Computed properties of NiPt3O8 (P-3m1)

NiPt3O8 was built from NiO2 (P-3m1) by replacing 75% of the Ni by Pt in an ordered pattern.

The geometry is from rev-vdW-DF2 (VASP, 520 eV cutoff) under symmetry constraints. Single-point runs followed with r2SCAN+rVV10 (VASP).

Computing times, on virtual CPUs of a shared server
Method | k-points | One run
rev-vdW-DF2 (VASP) | 8×7×7 | 2.4 min on 4 CPUs
r2SCAN+rVV10 (VASP) | 8×7×7 | 6.8 min on 8 CPUs
One run is the wall time to compute the 12-atom cell from scratch, at fixed geometry with those k-points, plus any analysis of its bands, orbitals and charges, which differs between methods.

The properties listed below are for a state with no moment on Ni. Spin-orbit coupling is left out of the properties listed below, though the crystal holds Pt.

data_NiPt3O8
_symmetry_space_group_name_H-M 'P-3m1'
_symmetry_Int_Tables_number 164
_cell_length_a 6.141
_cell_length_b 6.141
_cell_length_c 4.159
_cell_angle_alpha 90
_cell_angle_beta 90
_cell_angle_gamma 120
loop_
_atom_site_label
_atom_site_fract_x
_atom_site_fract_y
_atom_site_fract_z
O1 0.1592 0.3184 0.2768
O2 0.6667 0.3333 0.2621
Pt1 0 0.5 0.5
Ni1 0 0 0.5

Ni has 6 O at 1.93 Å; Pt has 6 O at 2.03 to 2.04 Å.

Property | rev-vdW-DF2 | r2SCAN+rVV10
Band gap (eV) | 0.59 | 0.80
Formation energy (eV/atom) | −0.653 | n/a
Volume per atom (Å³) | 11.32 | n/a

In rev-vdW-DF2 the gap is indirect; the valence edge is mainly Pt d and O p; the conduction edge is mainly Ni d and O p.

At 0 K, rev-vdW-DF2 finds no imaginary vibration at the zone centre. Its rev-vdW-DF2 energy of mixing from NiO2 and PtO2 in the P-3m1 structure is +16 meV/atom.